Relaxed structures: Pd5Si2

Hydrostatic pressure was applied to Pd5Si2. The atoms and the lattice relaxed at each pressure.

Pd5Si2 (C2/c), relaxed in PBEsol (VASP):
{"group": "C2/c", "cell": {"a": 12.679, "b": 5.911, "c": 5.402, "beta": 96.72}, "sites": [["Pd", "4e", 0, 0.0313, 0.25], ["Pd", "8f", 0.0909, 0.3672, 0.9695], ["Pd", "8f", 0.2226, 0.0633, 0.2891], ["Si", "8f", 0.1108, 0.2431, 0.5526]]}

Pd5Si2 (C2/c), at 2 GPa, relaxed in r2SCAN (VASP):
{"group": "C2/c", "cell": {"a": 12.85, "b": 5.848, "c": 5.479, "beta": 97.58}, "sites": [["Pd", "4e", 0, 0.0374, 0.25], ["Pd", "8f", 0.0908, 0.3706, 0.9654], ["Pd", "8f", 0.2217, 0.0695, 0.2997], ["Si", "8f", 0.111, 0.2381, 0.562]]}

Pd5Si2 (C2/c), at 2 GPa, relaxed in PBEsol (VASP):
{"group": "C2/c", "cell": {"a": 12.615, "b": 5.902, "c": 5.374, "beta": 96.48}, "sites": [["Pd", "4e", 0, 0.0304, 0.25], ["Pd", "8f", 0.0909, 0.3664, 0.9703], ["Pd", "8f", 0.2228, 0.0616, 0.2862], ["Si", "8f", 0.111, 0.2441, 0.5503]]}

Pd5Si2 (C2/c), at 4 GPa, relaxed in r2SCAN (VASP):
{"group": "C2/c", "cell": {"a": 12.788, "b": 5.842, "c": 5.446, "beta": 97.4}, "sites": [["Pd", "4e", 0, 0.0363, 0.25], ["Pd", "8f", 0.0909, 0.3699, 0.9665], ["Pd", "8f", 0.2219, 0.0687, 0.2972], ["Si", "8f", 0.1109, 0.2391, 0.5601]]}

Pd5Si2 (C2/c), at 4 GPa, relaxed in PBEsol (VASP):
{"group": "C2/c", "cell": {"a": 12.546, "b": 5.896, "c": 5.346, "beta": 96.21}, "sites": [["Pd", "4e", 0, 0.0292, 0.25], ["Pd", "8f", 0.091, 0.3656, 0.9711], ["Pd", "8f", 0.223, 0.0595, 0.2829], ["Si", "8f", 0.1111, 0.2453, 0.5477]]}

Pd5Si2 (C2/c), at 8 GPa, relaxed in r2SCAN (VASP):
{"group": "C2/c", "cell": {"a": 12.671, "b": 5.837, "c": 5.384, "beta": 97.06}, "sites": [["Pd", "4e", 0, 0.034, 0.25], ["Pd", "8f", 0.0909, 0.3687, 0.9685], ["Pd", "8f", 0.2224, 0.0671, 0.2923], ["Si", "8f", 0.1109, 0.241, 0.5564]]}

Pd5Si2 (C2/c), at 8 GPa, relaxed in PBEsol (VASP):
{"group": "C2/c", "cell": {"a": 12.423, "b": 5.873, "c": 5.308, "beta": 95.66}, "sites": [["Pd", "4e", 0, 0.0277, 0.25], ["Pd", "8f", 0.091, 0.3641, 0.972], ["Pd", "8f", 0.2234, 0.0541, 0.2772], ["Si", "8f", 0.1117, 0.2472, 0.5427]]}
